Relaxed structures: KMnF3

In KMnF3, one K atom in 8 was replaced by Sr or Cs. All runs used one cell of 40 atoms, in which the atoms and the lattice relaxed.

Sr substituting for K in KMnF3 (Pm-3m), 1 in 8, spin-polarized, relaxed in PBEsol (GPAW):
{"group": "Pm-3m", "cell": {"a": 8.399}, "sites": [["F", "12i", 0, 0.2537, 0.2537], ["F", "12j", 0.266, 0.266, 0.5], ["K", "1a", 0, 0, 0], ["K", "3c", 0, 0.5, 0.5], ["K", "3d", 0, 0, 0.5], ["Mn", "8g", 0.2498, 0.2498, 0.2498], ["Sr", "1b", 0.5, 0.5, 0.5]]}

Cs substituting for K in KMnF3 (Pm-3m), 1 in 8, spin-polarized, relaxed in PBEsol (GPAW):
{"group": "Pm-3m", "cell": {"a": 8.392}, "sites": [["Cs", "1b", 0.5, 0.5, 0.5], ["F", "12i", 0, 0.2486, 0.2486], ["F", "12j", 0.2436, 0.2436, 0.5], ["K", "1a", 0, 0, 0], ["K", "3c", 0, 0.5, 0.5], ["K", "3d", 0, 0, 0.5], ["Mn", "8g", 0.2488, 0.2488, 0.2488]]}
